Computed properties of Sc2NS (R-3m)

The starting structure is a calculated one from the Alexandria database (agm005673240).

Method
We optimised the atoms and lattice with plane-wave PBEsol in our DFT code, keeping the symmetry. For comparison we relaxed it with the machine-learned potential SevenNet-l3i5.

Computing times, on virtual CPUs of a shared AMD EPYC server
Method | k-points | One run
PBEsol (our DFT code) | 12×12×12 | 25 s on 1 CPU
r2SCAN (our DFT code) | 12×12×12 | 51 s on 1 CPU
r2SCAN-L (VASP) | 12×12×12 | not given
HSE06 (our DFT code) | 10×10×10 | 54 s on 4 CPUs
RPA@r2SCAN (VASP) | n/a | not given
SevenNet-l3i5 | n/a | 1 s on 1 CPU
One run is the wall time to compute the 4-atom cell from scratch, at fixed geometry with those k-points, plus any analysis of its bands, orbitals and charges, which differs between methods. The RPA's time for a cell covers about twenty starts of its program, on the primitive cell and several k-meshes, which count as one run.

The formation energy's elemental references include the S8 molecule. The plasma energy is the unscreened one, from the bands' slopes on the Fermi surface, which was sampled on a fine grid of its own, and not on the k-mesh. It is not the plasmon's energy, which is shifted by transitions between bands. Among metals that have been measured, Drude fits to optical data mostly come within 10% of such values for simple and noble metals. They are up to about 40% lower for transition metals and their compounds, and lower still for strongly correlated ones. The mean over directions is a root mean square. The resistivity is only the part that phonons cause in a perfect, ordered crystal, by the Boltzmann equation with harmonic phonons and no thermal expansion. In tests, half of 74 compounds measured 1.1 to 2 times r2SCAN's value, or 1.2 to 2.1 times PBEsol's, in part from their defects. A quarter measured more, carbides often several times as much, and a few about a third less than was computed. The mean over directions is the inverse of the mean conductivity, and is near a polycrystal's value.

Structure
The crystal is trigonal (R-3m). Its primitive cell in POSCAR format:
Sc2NS
1.0
-1.669 2.8908 0
1.669 2.8908 0
-1.669 -0.9636 -5.7655
N S Sc
1 1 2
Direct
0 0 0
0.5 0 0.5
0.2652 0.4696 0.2044
0.7348 0.5304 0.7956

Properties
Property | Method and value
Formation energy (eV/atom) | PBEsol gives −2.029, SevenNet-l3i5 gives −1.920
Volume per atom (Å³) | PBEsol gives 13.91, SevenNet-l3i5 gives 14.34
Resistivity from phonons at 300 K (mean over directions), in μΩ cm | PBEsol gives 20.2
Drude plasma energy (mean over directions), in eV | PBEsol gives 4.45

It has no band gap in PBEsol, and the states at the Fermi level are mainly Sc d. It has none in HSE06 either. r2SCAN in our DFT code disagrees on the resistivity from phonons at 300 K (mean over directions), giving 25.8 μΩ cm.

Stability
At 0 K, PBEsol finds no imaginary vibration in a supercell of 500 atoms. The RPA's numerical error is about 5 meV per atom in a crystal with a clear gap and 15 in one without, or at times three times that, so it doesn't resolve smaller differences. In RPA@r2SCAN (VASP), at the PBEsol geometry and so with some strain energy, this crystal's formation energy from the elements is −2.060 eV/atom.